Relaxed structures: Pt7Pd

Hydrostatic pressure was applied to Pt7Pd. The atoms and the lattice relaxed at each pressure.

Pt7Pd (Fm-3m), relaxed in optB86b-vdW (VASP):
{"group": "Fm-3m", "cell": {"a": 7.883}, "sites": [["Pd", "4a", 0, 0, 0], ["Pt", "4b", 0, 0, 0.5], ["Pt", "24d", 0, 0.25, 0.25]]}

Pt7Pd (Fm-3m), relaxed in OFR2 (VASP):
{"group": "Fm-3m", "cell": {"a": 7.836}, "sites": [["Pd", "4a", 0, 0, 0], ["Pt", "4b", 0, 0, 0.5], ["Pt", "24d", 0, 0.25, 0.25]]}

Pt7Pd (Fm-3m), at 3 GPa, relaxed in r2SCAN (VASP):
{"group": "Fm-3m", "cell": {"a": 7.846}, "sites": [["Pd", "4a", 0, 0, 0], ["Pt", "4b", 0, 0, 0.5], ["Pt", "24d", 0, 0.25, 0.25]]}

Pt7Pd (Fm-3m), at 3 GPa, relaxed in PBEsol (Quantum ESPRESSO):
{"group": "Fm-3m", "cell": {"a": 7.786}, "sites": [["Pd", "4a", 0, 0, 0], ["Pt", "4b", 0, 0, 0.5], ["Pt", "24d", 0, 0.25, 0.25]]}

Pt7Pd (Fm-3m), at 3 GPa, relaxed in optB86b-vdW (VASP):
{"group": "Fm-3m", "cell": {"a": 7.853}, "sites": [["Pd", "4a", 0, 0, 0], ["Pt", "4b", 0, 0, 0.5], ["Pt", "24d", 0, 0.25, 0.25]]}

Pt7Pd (Fm-3m), at 3 GPa, relaxed in OFR2 (VASP):
{"group": "Fm-3m", "cell": {"a": 7.808}, "sites": [["Pd", "4a", 0, 0, 0], ["Pt", "4b", 0, 0, 0.5], ["Pt", "24d", 0, 0.25, 0.25]]}

Pt7Pd (Fm-3m), at 6 GPa, relaxed in r2SCAN (VASP):
{"group": "Fm-3m", "cell": {"a": 7.819}, "sites": [["Pd", "4a", 0, 0, 0], ["Pt", "4b", 0, 0, 0.5], ["Pt", "24d", 0, 0.25, 0.25]]}

Pt7Pd (Fm-3m), at 6 GPa, relaxed in PBEsol (Quantum ESPRESSO):
{"group": "Fm-3m", "cell": {"a": 7.761}, "sites": [["Pd", "4a", 0, 0, 0], ["Pt", "4b", 0, 0, 0.5], ["Pt", "24d", 0, 0.25, 0.25]]}

Pt7Pd (Fm-3m), at 6 GPa, relaxed in optB86b-vdW (VASP):
{"group": "Fm-3m", "cell": {"a": 7.826}, "sites": [["Pd", "4a", 0, 0, 0], ["Pt", "4b", 0, 0, 0.5], ["Pt", "24d", 0, 0.25, 0.25]]}

Pt7Pd (Fm-3m), at 6 GPa, relaxed in OFR2 (VASP):
{"group": "Fm-3m", "cell": {"a": 7.782}, "sites": [["Pd", "4a", 0, 0, 0], ["Pt", "4b", 0, 0, 0.5], ["Pt", "24d", 0, 0.25, 0.25]]}

Pt7Pd (Fm-3m), at 12 GPa, relaxed in r2SCAN (VASP):
{"group": "Fm-3m", "cell": {"a": 7.768}, "sites": [["Pd", "4a", 0, 0, 0], ["Pt", "4b", 0, 0, 0.5], ["Pt", "24d", 0, 0.25, 0.25]]}

Pt7Pd (Fm-3m), at 12 GPa, relaxed in PBEsol (Quantum ESPRESSO):
{"group": "Fm-3m", "cell": {"a": 7.714}, "sites": [["Pd", "4a", 0, 0, 0], ["Pt", "4b", 0, 0, 0.5], ["Pt", "24d", 0, 0.25, 0.25]]}

Pt7Pd (Fm-3m), at 12 GPa, relaxed in optB86b-vdW (VASP):
{"group": "Fm-3m", "cell": {"a": 7.775}, "sites": [["Pd", "4a", 0, 0, 0], ["Pt", "4b", 0, 0, 0.5], ["Pt", "24d", 0, 0.25, 0.25]]}

Pt7Pd (Fm-3m), at 12 GPa, relaxed in OFR2 (VASP):
{"group": "Fm-3m", "cell": {"a": 7.733}, "sites": [["Pd", "4a", 0, 0, 0], ["Pt", "4b", 0, 0, 0.5], ["Pt", "24d", 0, 0.25, 0.25]]}

Pt7Pd (Fm-3m), at 12 GPa, relaxed in WC (SIESTA):
{"group": "Fm-3m", "cell": {"a": 7.735}, "sites": [["Pd", "4a", 0, 0, 0], ["Pt", "4b", 0, 0, 0.5], ["Pt", "24d", 0, 0.25, 0.25]]}
